Relaxed structures: Sr2Pt4AlSi3

In Sr2Pt4AlSi3, one Sr atom in 6 was replaced by Ba or Eu. All runs used one cell of 30 atoms, in which the atoms and the lattice relaxed.

Sr2Pt4AlSi3 (C222), relaxed in PBEsol:
{"group": "C222", "cell": {"a": 6.003, "b": 6.02, "c": 10.09}, "sites": [["Al", "2c", 0, 0.5, 0.5], ["Pt", "2a", 0, 0, 0], ["Pt", "2b", 0, 0.5, 0], ["Pt", "4k", 0.25, 0.25, 0.3684], ["Si", "2d", 0, 0, 0.5], ["Si", "4k", 0.25, 0.25, 0.1265], ["Sr", "4k", 0.25, 0.25, 0.7495]]}

Sr2Pt4AlSi3 (C222), relaxed in r2SCAN:
{"group": "C222", "cell": {"a": 6.061, "b": 6.091, "c": 10.068}, "sites": [["Al", "2c", 0, 0.5, 0.5], ["Pt", "2a", 0, 0, 0], ["Pt", "2b", 0, 0.5, 0], ["Pt", "4k", 0.25, 0.25, 0.3693], ["Si", "2d", 0, 0, 0.5], ["Si", "4k", 0.25, 0.25, 0.1244], ["Sr", "4k", 0.25, 0.25, 0.7499]]}

Ba substituting for Sr in Sr2Pt4AlSi3 (C222), 1 in 6, relaxed in PBEsol:
30
Lattice="4.2713 4.2673 0 4.274 -8.5372 0 0 0 -10.1003" pbc="T T T"
Pt 4.272 -0.001 -10.099
Si 6.409 -4.269 -8.853
Si 2.145 -0.007 -8.843
Si 6.399 0.005 -8.843
Sr 4.271 -2.141 -7.578
Sr 4.274 2.14 -7.578
Ba 4.274 -6.403 -7.547
Pt 2.169 -0.023 -6.376
Pt 6.375 0.021 -6.376
Pt 6.409 -4.269 -6.334
Si 4.256 -4.241 -5.031
Al 2.137 -2.135 -5.041
Al 6.372 -2.113 -5.028
Si 0.017 -0.028 -5.031
Si 4.272 -0.001 -5.033
Al 2.172 2.111 -5.028
Pt 4.274 -6.403 -3.754
Pt 4.252 -2.128 -3.701
Pt 4.292 2.127 -3.701
Sr 6.409 -4.269 -2.542
Sr 2.136 0.003 -2.522
Sr 6.408 -0.005 -2.522
Si 4.274 -6.403 -1.292
Si 4.268 -2.126 -1.274
Si 4.277 2.124 -1.274
Pt 4.269 -4.256 -0.027
Pt 2.137 -2.135 -0.002
Pt 6.401 -2.136 -0.024
Pt 2.143 2.134 -0.024
Pt 4.275 4.254 -0.027

Ba substituting for Sr in Sr2Pt4AlSi3 (C222), 1 in 6, relaxed in r2SCAN:
30
Lattice="4.314 4.3131 0 4.3247 -8.6369 0 0 0 -10.091" pbc="T T T"
Pt 4.318 -0.004 -10.087
Si 6.48 -4.322 -8.887
Si 2.182 0 -8.86
Si 6.453 -0.007 -8.86
Sr 4.319 -2.173 -7.577
Sr 4.317 2.166 -7.577
Ba 4.323 -6.479 -7.541
Pt 2.197 -0.027 -6.362
Pt 6.438 0.02 -6.362
Pt 6.48 -4.322 -6.298
Si 4.298 -4.283 -5.021
Al 2.161 -2.16 -5.036
Al 6.432 -2.132 -5.017
Si 0.023 -0.038 -5.021
Si 4.318 -0.004 -5.026
Al 2.203 2.125 -5.017
Pt 4.323 -6.479 -3.765
Pt 4.296 -2.154 -3.699
Pt 4.339 2.146 -3.699
Sr 2.162 -4.318 -2.515
Sr 6.48 -4.322 -2.54
Sr 2.159 -0.002 -2.515
Si 4.323 -6.479 -1.274
Si 4.327 -2.141 -1.251
Si 4.308 2.134 -1.251
Pt 6.463 -6.456 -0.033
Pt 4.288 -4.28 -0.029
Pt 2.161 -2.16 -0.002
Pt 6.497 -2.188 -0.033
Pt 0.033 -0.04 -0.029

Eu substituting for Sr in Sr2Pt4AlSi3 (C222), 1 in 6, spin-polarized, relaxed in PBEsol:
30
Lattice="4.2296 4.2259 0 4.2499 -8.472 0 0 0 -10.104" pbc="T T T"
Pt 6.36 -6.354 -10.093
Pt 4.251 -4.248 -10.094
Pt 8.471 -4.237 -10.094
Pt 2.122 -2.12 -10.094
Pt 6.362 -2.131 -10.093
Pt 4.236 -0.007 -10.101
Si 2.142 -4.251 -8.812
Si 6.361 -4.243 -8.799
Si 2.102 0.012 -8.812
Eu 4.246 -6.356 -7.564
Sr 4.239 -2.121 -7.571
Sr 4.233 2.108 -7.571
Pt 2.135 -4.247 -6.388
Pt 6.361 -4.243 -6.394
Pt 2.108 0.007 -6.388
Si 4.242 -8.454 -5.068
Al 6.349 -6.352 -5.064
Si 4.251 -4.258 -5.068
Al 2.122 -2.12 -5.058
Al 6.374 -2.133 -5.064
Si 4.236 -0.007 -5.063
Pt 4.246 -6.356 -3.713
Pt 4.247 -2.13 -3.733
Pt 4.226 2.116 -3.733
Sr 6.361 -4.243 -2.529
Sr 2.12 -0.003 -2.53
Sr 6.353 -0.01 -2.53
Si 4.246 -6.356 -1.281
Si 4.242 -2.129 -1.284
Si 4.231 2.115 -1.284

Eu substituting for Sr in Sr2Pt4AlSi3 (C222), 1 in 6, spin-polarized, relaxed in r2SCAN:
30
Lattice="4.2964 4.2931 0 4.273 -8.5627 0 0 0 -10.0644" pbc="T T T"
Pt 4.343 -4.34 -10.052
Pt 8.508 -4.207 -10.052
Pt 2.14 -2.139 -10.056
Pt 6.384 -2.09 -10.057
Pt 2.193 2.106 -10.057
Si 2.18 -4.275 -8.808
Si 6.425 -4.274 -8.779
Si 2.101 -0.002 -8.808
Eu 4.277 -6.42 -7.537
Sr 4.288 -2.127 -7.548
Sr 4.289 2.142 -7.548
Pt 2.145 -4.286 -6.357
Pt 6.425 -4.274 -6.351
Pt 2.136 0.008 -6.357
Si 4.269 -8.546 -5.047
Al 6.409 -6.417 -5.045
Si 4.285 -4.294 -5.047
Al 2.14 -2.139 -5.037
Al 6.442 -2.13 -5.045
Si 4.289 0.008 -5.042
Pt 4.277 -6.42 -3.712
Pt 4.289 -2.14 -3.726
Pt 4.289 2.156 -3.726
Sr 6.425 -4.274 -2.52
Sr 2.15 0.006 -2.514
Sr 6.427 0.01 -2.514
Si 4.277 -6.42 -1.258
Si 4.266 -2.169 -1.25
Si 4.311 2.184 -1.25
Pt 4.289 0.008 0
